Relaxed structures: Cu2InAlO4

A uniaxial stress strained Cu2InAlO4 along [0001]. Positive strain is tensile. The atoms and the rest of the lattice relaxed, so that the only stress is the imposed one.

Cu2InAlO4 (R-3m), +1% uniaxial strain along [0001], relaxed in PBEsol (Quantum ESPRESSO) (doubtful):
{"group": "R-3m", "cell": {"a": 3.05, "c": 34.905}, "sites": [["Al", "3b", 0, 0, 0.5], ["Cu", "6c", 0, 0, 0.2461], ["In", "3a", 0, 0, 0], ["O", "6c", 0, 0, 0.193], ["O", "6c", 0, 0, 0.299]]}

Cu2InAlO4 (R-3m), +2% uniaxial strain along [0001], relaxed in PBEsol (Quantum ESPRESSO) (doubtful):
{"group": "R-3m", "cell": {"a": 3.039, "c": 35.251}, "sites": [["Al", "3b", 0, 0, 0.5], ["Cu", "6c", 0, 0, 0.2461], ["In", "3a", 0, 0, 0], ["O", "6c", 0, 0, 0.1931], ["O", "6c", 0, 0, 0.2989]]}

Cu2InAlO4 (R-3m), +3% uniaxial strain along [0001], relaxed in PBEsol (Quantum ESPRESSO) (doubtful):
{"group": "R-3m", "cell": {"a": 3.028, "c": 35.596}, "sites": [["Al", "3b", 0, 0, 0.5], ["Cu", "6c", 0, 0, 0.2461], ["In", "3a", 0, 0, 0], ["O", "6c", 0, 0, 0.1932], ["O", "6c", 0, 0, 0.2987]]}

Cu2InAlO4 (R-3m), +3% uniaxial strain along [0001], other dimensions held, relaxed in PBEsol (Quantum ESPRESSO) (doubtful):
{"group": "R-3m", "cell": {"a": 3.063, "c": 35.596}, "sites": [["Al", "3b", 0, 0, 0.5], ["Cu", "6c", 0, 0, 0.2462], ["In", "3a", 0, 0, 0], ["O", "6c", 0, 0, 0.1931], ["O", "6c", 0, 0, 0.299]]}
